Computed properties of CuAu3Ag2Zn8 (Pm)

CuAu3Ag2Zn8 was modelled from Au2AgZn4 (R-3m) by replacing 25% of the Au by Cu in an ordered pattern.

The geometry is from r2SCAN (VASP, 500 eV cutoff) under symmetry constraints. Values from PBEsol (Quantum ESPRESSO) follow a separate relaxation.

Computing times, on virtual CPUs of a shared Intel Xeon server
Method | k-points | One run
r2SCAN (VASP) | 7×5×4 | not given
r2SCAN (GPAW) | 7×5×4 | 11 min on 8 CPUs
PBEsol (Quantum ESPRESSO) | 7×5×4 | not given
One run is the wall time to compute the 14-atom cell from scratch, at fixed geometry with those k-points, plus any analysis of its bands, orbitals and charges, which differs between methods.

The density of states is a broadened average over interpolated bands, and can be 20% or more from the value at the Fermi level itself. The k-mesh alone changes the proportions of a cell here by 3.1%, so axial ratios and single lattice constants are uncertain by about that much. The k-mesh alone can make changes of about 3% in the density of states, so its trend here is hardly resolved.

data_CuAu3Ag2Zn8
_symmetry_space_group_name_H-M 'Pm'
_symmetry_Int_Tables_number 6
_cell_length_a 7.361
_cell_length_b 4.335
_cell_length_c 7.506
_cell_angle_alpha 90
_cell_angle_beta 109.65
_cell_angle_gamma 90
loop_
_atom_site_label
_atom_site_fract_x
_atom_site_fract_y
_atom_site_fract_z
Zn1 0.4093 0 0.1389
Zn2 0.3898 0.5 0.6287
Zn3 0.6154 0 0.8899
Zn4 0.6172 0.5 0.355
Zn5 0.1546 0.5 0.8847
Zn6 0.147 0 0.3827
Zn7 0.8297 0.5 0.1177
Zn8 0.8241 0 0.5976
Ag1 0.0003 0 0.0033
Ag2 0.9966 0.5 0.4969
Cu1 0.7665 0 0.2534
Au1 0.7557 0.5 0.7535
Au2 0.2455 0 0.7493
Au3 0.2483 0.5 0.2485

Property | Method and value
Formation energy (eV/atom) | r2SCAN gives −0.127, PBEsol gives −0.119
Volume per atom (Å³) | r2SCAN gives 16.11, PBEsol gives 15.68
Density of states within 0.4 eV of E_F (states/eV per atom) | r2SCAN gives 0.24, PBEsol gives 0.25

It has no band gap in r2SCAN.

At 0 K, the machine-learned potential PET-OMat-S finds no imaginary vibration in a supercell of 28 atoms. Its r2SCAN energy of mixing from Au2AgZn4 and Cu2AgZn4 in the R-3m structure is +8 meV/atom.